Relaxed structures: PtAg5

One point defect at a time was put into PtAg5: Ag vacancy (site 2 of 3); Ag vacancy (site 3 of 3); Pt vacancy. The perfect cell has 24 atoms. Its lattice was held, and the atoms relaxed.

PtAg5 (P4/mmm), relaxed in r2SCAN+D3(BJ)-ATM:
{"group": "P4/mmm", "cell": {"a": 2.848, "c": 12.318}, "sites": [["Ag", "1d", 0.5, 0.5, 0.5], ["Ag", "2g", 0, 0, 0.331], ["Ag", "2h", 0.5, 0.5, 0.1624], ["Pt", "1a", 0, 0, 0]]}

A neutral Ag vacancy (site 2 of 3) in PtAg5 (P4/mmm), 24-atom cell, relaxed in r2SCAN:
{"group": "I4mm", "cell": {"a": 5.712, "c": 24.76}, "sites": [["Ag", "2a", 0, 0, 0.3336], ["Ag", "2a", 0, 0, 0.6655], ["Ag", "2a", 0, 0, 0.835], ["Ag", "4b", 0, 0.5, 0.1652], ["Ag", "4b", 0, 0.5, 0.3337], ["Ag", "8c", 0.2482, 0.2482, 0.2485], ["Ag", "8c", 0.2488, 0.2488, 0.0822], ["Ag", "8c", 0.2499, 0.2499, 0.9192], ["Pt", "2a", 0, 0, 0.001], ["Pt", "2a", 0, 0, 0.5001], ["Pt", "4b", 0, 0.5, 0.0009]]}

A neutral Ag vacancy (site 2 of 3) in PtAg5 (P4/mmm), 24-atom cell, relaxed in PBEsol:
{"group": "I4mm", "cell": {"a": 5.666, "c": 24.337}, "sites": [["Ag", "2a", 0, 0, 0.3336], ["Ag", "2a", 0, 0, 0.6656], ["Ag", "2a", 0, 0, 0.8346], ["Ag", "4b", 0, 0.5, 0.1654], ["Ag", "4b", 0, 0.5, 0.3335], ["Ag", "8c", 0.2481, 0.2481, 0.2486], ["Ag", "8c", 0.2486, 0.2486, 0.0826], ["Ag", "8c", 0.2499, 0.2499, 0.9188], ["Pt", "2a", 0, 0, 0.0009], ["Pt", "2a", 0, 0, 0.5002], ["Pt", "4b", 0, 0.5, 0.0009]]}

A neutral Ag vacancy (site 2 of 3) in PtAg5 (P4/mmm), 24-atom cell, relaxed in r2SCAN+D3(BJ)-ATM:
{"group": "I4mm", "cell": {"a": 5.697, "c": 24.636}, "sites": [["Ag", "2a", 0, 0, 0.3336], ["Ag", "2a", 0, 0, 0.6656], ["Ag", "2a", 0, 0, 0.8347], ["Ag", "4b", 0, 0.5, 0.1653], ["Ag", "4b", 0, 0.5, 0.3336], ["Ag", "8c", 0.2478, 0.2478, 0.2484], ["Ag", "8c", 0.2485, 0.2485, 0.0825], ["Ag", "8c", 0.2499, 0.2499, 0.919], ["Pt", "2a", 0, 0, 0.001], ["Pt", "2a", 0, 0, 0.5002], ["Pt", "4b", 0, 0.5, 0.0009]]}

A neutral Ag vacancy (site 3 of 3) in PtAg5 (P4/mmm), 24-atom cell, relaxed in r2SCAN:
{"group": "I4mm", "cell": {"a": 5.712, "c": 24.76}, "sites": [["Ag", "2a", 0, 0, 0.0003], ["Ag", "2a", 0, 0, 0.1687], ["Ag", "2a", 0, 0, 0.4987], ["Ag", "2a", 0, 0, 0.6719], ["Ag", "2a", 0, 0, 0.8296], ["Ag", "4b", 0, 0.5, 0.17], ["Ag", "4b", 0, 0.5, 0.3313], ["Ag", "4b", 0, 0.5, 0.4985], ["Ag", "8c", 0.2487, 0.2487, 0.4135], ["Ag", "8c", 0.2489, 0.2489, 0.5846], ["Pt", "8c", 0.2427, 0.2427, 0.2518]]}

A neutral Ag vacancy (site 3 of 3) in PtAg5 (P4/mmm), 24-atom cell, relaxed in PBEsol:
{"group": "I4mm", "cell": {"a": 5.666, "c": 24.337}, "sites": [["Ag", "2a", 0, 0, 0.0001], ["Ag", "2a", 0, 0, 0.1686], ["Ag", "2a", 0, 0, 0.4989], ["Ag", "2a", 0, 0, 0.6713], ["Ag", "2a", 0, 0, 0.8302], ["Ag", "4b", 0, 0.5, 0.1698], ["Ag", "4b", 0, 0.5, 0.3315], ["Ag", "4b", 0, 0.5, 0.4986], ["Ag", "8c", 0.2486, 0.2486, 0.4137], ["Ag", "8c", 0.2491, 0.2491, 0.5845], ["Pt", "8c", 0.2434, 0.2434, 0.2518]]}

A neutral Ag vacancy (site 3 of 3) in PtAg5 (P4/mmm), 24-atom cell, relaxed in r2SCAN+D3(BJ)-ATM:
{"group": "I4mm", "cell": {"a": 5.697, "c": 24.636}, "sites": [["Ag", "2a", 0, 0, 0.0002], ["Ag", "2a", 0, 0, 0.1686], ["Ag", "2a", 0, 0, 0.4988], ["Ag", "2a", 0, 0, 0.6717], ["Ag", "2a", 0, 0, 0.8298], ["Ag", "4b", 0, 0.5, 0.1699], ["Ag", "4b", 0, 0.5, 0.3314], ["Ag", "4b", 0, 0.5, 0.4985], ["Ag", "8c", 0.2484, 0.2484, 0.4135], ["Ag", "8c", 0.249, 0.249, 0.5846], ["Pt", "8c", 0.2427, 0.2427, 0.2519]]}

A neutral Pt vacancy in PtAg5 (P4/mmm), 24-atom cell, relaxed in r2SCAN:
{"group": "I4/mmm", "cell": {"a": 5.712, "c": 24.76}, "sites": [["Ag", "4e", 0, 0, 0.1636], ["Ag", "4e", 0, 0, 0.3351], ["Ag", "8f", 0.25, 0.25, 0.25], ["Ag", "8g", 0, 0.5, 0.1636], ["Ag", "16m", 0.2469, 0.2469, 0.0782], ["Pt", "2b", 0, 0, 0.5], ["Pt", "4c", 0, 0.5, 0]]}

A neutral Pt vacancy in PtAg5 (P4/mmm), 24-atom cell, relaxed in PBEsol:
{"group": "I4/mmm", "cell": {"a": 5.666, "c": 24.337}, "sites": [["Ag", "4e", 0, 0, 0.164], ["Ag", "4e", 0, 0, 0.3351], ["Ag", "8f", 0.25, 0.25, 0.25], ["Ag", "8g", 0, 0.5, 0.1639], ["Ag", "16m", 0.247, 0.247, 0.0787], ["Pt", "2b", 0, 0, 0.5], ["Pt", "4c", 0, 0.5, 0]]}

A neutral Pt vacancy in PtAg5 (P4/mmm), 24-atom cell, relaxed in r2SCAN+D3(BJ)-ATM:
{"group": "I4/mmm", "cell": {"a": 5.697, "c": 24.636}, "sites": [["Ag", "4e", 0, 0, 0.1638], ["Ag", "4e", 0, 0, 0.3352], ["Ag", "8f", 0.25, 0.25, 0.25], ["Ag", "8g", 0, 0.5, 0.1637], ["Ag", "16m", 0.2466, 0.2466, 0.0784], ["Pt", "2b", 0, 0, 0.5], ["Pt", "4c", 0, 0.5, 0]]}
